Monoclinic Ta2Ti2CN3 from first principles

This crystal was built from Ta2Nb2CN3 (Cm; itself made from NbN by substitution) by replacing Nb by Ti.

Structure relaxed by PBEsol in the program Quantum ESPRESSO.

Computing times, on virtual CPUs of a shared server
Method | k-points | One run
PBEsol (Quantum ESPRESSO) | 12×8×12 | 2.5 min on 16 CPUs
LAK (VASP) | 12×8×12 | not given
One run is the wall time to compute the 8-atom cell from scratch, at fixed geometry with those k-points, plus any analysis of its bands, orbitals and charges, which differs between methods.

The cell's proportions changed by 57% as it relaxed. The density of states is a broadened average over interpolated bands, and can be 20% or more from the value at the Fermi level itself. The formation energy's elemental references include diamond-cubic C.

The crystal is monoclinic (Cm). Its primitive cell in POSCAR format:
Ta2Ti2CN3
1.0
0 3.5598 0
-2.6195 0 5.6031
5.1884 -1.7799 -0.991
C N Ti Ta
1 3 2 2
Direct
0.0314 0.6952 0.0627
0.2821 0.6201 0.5642
0.7763 0.1058 0.5527
0.5251 0.1946 0.0503
0.5294 0.8692 0.0589
0.2748 0.9423 0.5497
0.0284 0.3576 0.0567
0.7824 0.4452 0.5648

Property | PBEsol
Formation energy (eV/atom) | −1.241
Volume per atom (Å³) | 11.78
Density of states at E_F (states/eV per atom) | 0.49

It has no band gap in PBEsol, and the states at the Fermi level are mainly Ti d and Ta d. Local-orbital LDA in the program SIESTA disagrees on the formation energy, giving −1.576 eV/atom. The machine-learned potential MACE-MPA-0 has no result, as it relaxes the parent to another structure.